Relaxed structures: MoS2

One point defect at a time was put into strained MoS2: Mo-on-S antisite (site 2 of 2); Mo vacancy. The perfect cell has 36 atoms. Its lattice was held, and the atoms relaxed.

MoS2 (R3m), under -1% of biaxial strain in the (0001) plane, relaxed in rev-vdW-DF2 (VASP):
{"group": "R3m", "cell": {"a": 3.12, "c": 18.561}, "sites": [["Mo", "3a", 0, 0, 0.0002], ["S", "3a", 0, 0, 0.5815], ["S", "3a", 0, 0, 0.7522]]}

A neutral Mo-on-S antisite (site 2 of 2) in MoS2 (R3m), under -1% of biaxial strain in the (0001) plane, 36-atom cell, spin-polarized, relaxed in rev-vdW-DF2 (VASP):
36
Lattice="4.6806 4.5039 6.187 -4.6806 4.5039 6.187 -4.6806 -6.3054 6.187" pbc="T T T"
S -3.135 -0.053 4.59
S 0 0.009 4.617
S -1.579 2.727 4.579
S 1.58 2.727 4.579
Mo 0 1.838 6.146
Mo -4.68 -6.276 6.197
Mo -1.567 -0.869 6.21
Mo -3.128 1.8 6.167
Mo -3.125 -3.604 6.258
S -4.68 -2.711 7.808
S -1.544 -2.662 7.809
S -3.161 -0.005 7.75
S 0 0.096 7.799
S -4.68 2.702 7.752
S -1.555 2.713 7.752
S 1.556 2.713 7.752
S -3.114 5.39 7.801
S 0 5.416 7.761
S 3.115 5.39 7.801
Mo 0 1.197 10.255
S -4.68 -0.863 10.794
S -7.863 -0.8 10.754
S -1.497 -0.8 10.754
S -6.289 1.836 10.824
S -3.071 1.836 10.824
S -1.544 4.451 10.777
S 0 7.225 10.784
Mo 0 3.52 12.346
Mo -6.25 -1.778 12.362
Mo -3.11 -1.778 12.362
Mo -4.68 0.933 12.388
Mo -1.555 0.9 12.445
Mo -3.112 3.635 12.397
Mo -1.552 6.303 12.354
S -1.519 4.499 13.937
S -3.135 1.842 13.996

A neutral Mo vacancy in MoS2 (R3m), under -1% of biaxial strain in the (0001) plane, 36-atom cell, relaxed in rev-vdW-DF2 (VASP):
35
Lattice="4.6806 4.5039 6.187 -4.6806 4.5039 6.187 -4.6806 -6.3054 6.187" pbc="T T T"
S -3.122 -0.009 4.601
S 0 0.012 4.595
S -1.581 2.711 4.599
S 1.581 2.711 4.599
Mo -3.111 -3.634 6.183
Mo -1.555 -0.894 6.181
Mo -3.153 1.805 6.18
Mo 0 1.817 6.179
S -4.681 -2.728 7.765
S -1.557 -2.695 7.764
S -3.118 -0.009 7.766
S 0 0.013 7.768
S -4.681 2.711 7.755
S -1.578 2.711 7.761
S 1.578 2.711 7.761
S -3.129 5.403 7.765
S 0 5.409 7.757
S 3.129 5.403 7.765
S -7.814 -0.907 10.797
S -4.681 -0.901 10.801
S -1.547 -0.907 10.797
S -6.238 1.807 10.789
S -3.123 1.807 10.789
S 0 1.777 10.792
S -1.559 4.495 10.788
S 0 7.209 10.79
Mo -6.275 -1.782 12.371
Mo -3.086 -1.782 12.371
Mo -4.681 0.907 12.37
Mo -1.57 0.87 12.37
Mo -3.126 3.609 12.368
Mo 0 3.586 12.372
Mo -1.528 6.309 12.367
S -3.123 1.809 13.951
S -1.563 4.495 13.953
